Relaxed structures: WTiCSi

In WTiCSi, every Si atom was replaced by Al, V or Ge. Each began in the structure of WTiCSi, and the atoms and the lattice relaxed within its symmetry.

WTiCGe (R3m), held on the lattice of WTiCSi, relaxed in PBE:
{"group": "R3m", "cell": {"a": 3.07, "c": 19.339}, "sites": [["C", "3a", 0, 0, 0.2494], ["Ge", "3a", 0, 0, 0.7493], ["Ti", "3a", 0, 0, 0.5259], ["W", "3a", 0, 0, 0.9754]]}
